Relaxed structures: MnFeNi2

The amount of Co in MnFeNi2 was varied, by putting it in place of one Mn atom in cells of 32 and 16 atoms. In each cell the atoms and the lattice relaxed.

Co substituting for Mn in MnFeNi2 (P4/mmm), 12.5% Co, spin-polarized, relaxed in PBE (VASP):
{"group": "I4/mmm", "cell": {"a": 7.249, "c": 14.113}, "sites": [["Co", "2b", 0, 0, 0.5], ["Fe", "8f", 0.25, 0.25, 0.25], ["Fe", "8h", 0.2416, 0.2416, 0.5], ["Mn", "2a", 0, 0, 0], ["Mn", "4c", 0, 0.5, 0], ["Mn", "4d", 0, 0.5, 0.25], ["Mn", "4e", 0, 0, 0.2468], ["Ni", "16n", 0, 0.2468, 0.3747], ["Ni", "16n", 0, 0.251, 0.1231]]}

Co substituting for Mn in MnFeNi2 (P4/mmm), 25% Co, spin-polarized, relaxed in PBE (VASP) (doubtful):
{"group": "I4/mmm", "cell": {"a": 7.246, "c": 7.054}, "sites": [["Co", "2a", 0, 0, 0], ["Fe", "8h", 0.2421, 0.2421, 0], ["Mn", "2b", 0, 0, 0.5], ["Mn", "4c", 0, 0.5, 0], ["Ni", "16n", 0, 0.248, 0.2521]]}
